Relaxed structures: Cd2I3Cl

Sheets with different numbers of (0001) layers were taken from layered Cd2I3Cl, stacked as in the bulk. Each sheet stands free in vacuum, and its atoms and in-plane lattice relaxed.

A sheet of Cd2I3Cl (R-3m), 1 layer, relaxed in r2SCAN+D3(BJ) (VASP):
12
Lattice="8.2982 0 0 -4.1491 7.1865 0 0 0 16.527" pbc="T T F"
I 2.075 1.2 6.493
I 0.002 4.79 6.493
I 4.147 4.79 6.493
Cl 6.224 1.198 6.956
Cd 0 0 8.263
Cd 4.149 0 8.263
Cd -2.075 3.593 8.263
Cd 2.075 3.593 8.263
Cl -2.075 5.989 9.571
I 0.002 2.397 10.034
I 4.147 2.397 10.034
I 2.075 5.987 10.034

A sheet of Cd2I3Cl (R-3m), 1 layer, relaxed in PBE+D3(BJ) (GPAW):
12
Lattice="8.2793 0 0 -4.1396 7.17 0 0 0 16.527" pbc="T T F"
I 2.07 1.196 6.487
I 0.001 4.779 6.487
I 4.139 4.779 6.487
Cl 6.209 1.195 6.934
Cd 0 0 8.263
Cd 4.14 0 8.263
Cd -2.07 3.585 8.263
Cd 2.07 3.585 8.263
Cl -2.07 5.975 9.593
I 0.001 2.391 10.04
I 4.139 2.391 10.04
I 2.07 5.974 10.04

A sheet of Cd2I3Cl (R-3m), 2 layers, relaxed in r2SCAN+D3(BJ) (VASP):
24
Lattice="8.2968 0 0 -4.1484 7.1853 0 0 0 23.2886" pbc="T T F"
I 2.074 1.189 6.429
I -0.007 4.794 6.429
I 4.156 4.794 6.429
Cl 6.223 1.198 6.903
Cd -2.074 3.595 8.212
Cd 2.074 3.593 8.171
Cd -4.147 7.184 8.212
Cd -0.002 7.184 8.212
Cl -2.074 5.988 9.537
I 0.015 2.404 9.96
I 4.134 2.404 9.96
I 2.074 5.971 9.96
I -2.074 3.61 13.329
I -4.134 7.177 13.329
I -0.015 7.177 13.329
Cl 2.074 3.593 13.752
Cd 0.002 2.396 15.076
Cd 4.147 2.396 15.076
Cd -2.074 5.988 15.117
Cd 2.074 5.986 15.076
Cl 6.223 1.198 16.385
I 2.074 1.206 16.86
I 0.007 4.786 16.86
I 4.141 4.786 16.86

A sheet of Cd2I3Cl (R-3m), 2 layers, relaxed in PBE+D3(BJ) (GPAW):
24
Lattice="8.2787 0 0 -4.1393 7.1695 0 0 0 23.2886" pbc="T T F"
I 2.07 1.182 6.468
I -0.011 4.786 6.468
I 4.15 4.786 6.468
Cl 6.209 1.195 6.931
Cd 2.07 3.585 8.209
Cd -2.07 3.587 8.261
Cd -4.138 7.169 8.261
Cd -0.002 7.169 8.261
Cl -2.07 5.975 9.607
I 0.017 2.4 10.009
I 4.122 2.4 10.009
I 2.07 5.954 10.009
I -2.07 3.605 13.28
I -4.122 7.159 13.28
I -0.017 7.159 13.28
Cl 2.07 3.585 13.682
Cd 0.002 2.391 15.028
Cd 4.138 2.391 15.028
Cd 2.07 5.973 15.028
Cd -2.07 5.975 15.08
Cl 6.209 1.195 16.358
I 2.07 1.208 16.821
I 0.011 4.773 16.821
I 4.128 4.773 16.821

A sheet of Cd2I3Cl (R-3m), 3 layers, relaxed in r2SCAN+D3(BJ) (VASP):
36
Lattice="8.3006 0 0 -4.1503 7.1885 0 0 0 30.0503" pbc="T T F"
I 2.075 1.188 6.411
I -0.009 4.798 6.411
I 4.159 4.798 6.411
Cl 6.225 1.198 6.889
Cd 2.075 3.594 8.147
Cd -2.075 3.597 8.195
Cd -4.148 7.187 8.195
Cd -0.002 7.187 8.195
Cl -2.075 5.99 9.521
I 0.017 2.406 9.937
I 4.133 2.406 9.937
I 2.075 5.971 9.937
I -2.075 3.601 13.269
I -4.145 7.185 13.269
I -0.006 7.185 13.269
Cl 2.075 3.594 13.699
Cd 0 2.396 15.025
Cd 4.15 2.396 15.025
Cd -2.075 5.99 15.025
Cd 2.075 5.99 15.025
Cl 6.225 1.198 16.351
I 2.075 1.191 16.782
I -0.006 4.796 16.782
I 4.156 4.796 16.782
I -0.017 2.386 20.113
I 4.167 2.386 20.113
I 2.075 6.01 20.113
Cl -2.075 5.99 20.529
Cd 2.075 1.195 21.855
Cd 6.225 1.198 21.903
Cd -0.002 4.794 21.855
Cd 4.153 4.794 21.855
Cl 2.075 3.594 23.162
I -2.075 3.605 23.64
I -4.141 7.183 23.64
I -0.009 7.183 23.64

A sheet of Cd2I3Cl (R-3m), 3 layers, relaxed in PBE+D3(BJ) (GPAW):
36
Lattice="8.2791 0 0 -4.1396 7.1699 0 0 0 30.0503" pbc="T T F"
I 2.07 1.182 6.458
I -0.012 4.787 6.458
I 4.151 4.787 6.458
Cl 6.209 1.195 6.922
Cd 2.07 3.585 8.197
Cd -2.07 3.587 8.252
Cd -4.138 7.169 8.252
Cd -0.002 7.169 8.252
Cl -2.07 5.975 9.599
I 0.018 2.401 9.998
I 4.121 2.401 9.998
I 2.07 5.954 9.998
I -2.07 3.591 13.262
I -4.134 7.167 13.262
I -0.005 7.167 13.262
Cl 2.07 3.585 13.678
Cd 0 2.39 15.025
Cd 4.14 2.39 15.025
Cd -2.07 5.975 15.025
Cd 2.07 5.975 15.025
Cl 6.209 1.195 16.373
I 2.07 1.189 16.788
I -0.005 4.783 16.788
I 4.145 4.783 16.788
I -0.018 2.379 20.052
I 4.158 2.379 20.052
I 2.07 5.996 20.052
Cl -2.07 5.975 20.452
Cd 2.07 1.193 21.798
Cd -0.002 4.781 21.798
Cd 4.141 4.781 21.798
Cd 6.209 1.195 21.853
Cl 2.07 3.585 23.129
I -2.07 3.598 23.592
I -4.128 7.163 23.592
I -0.012 7.163 23.592
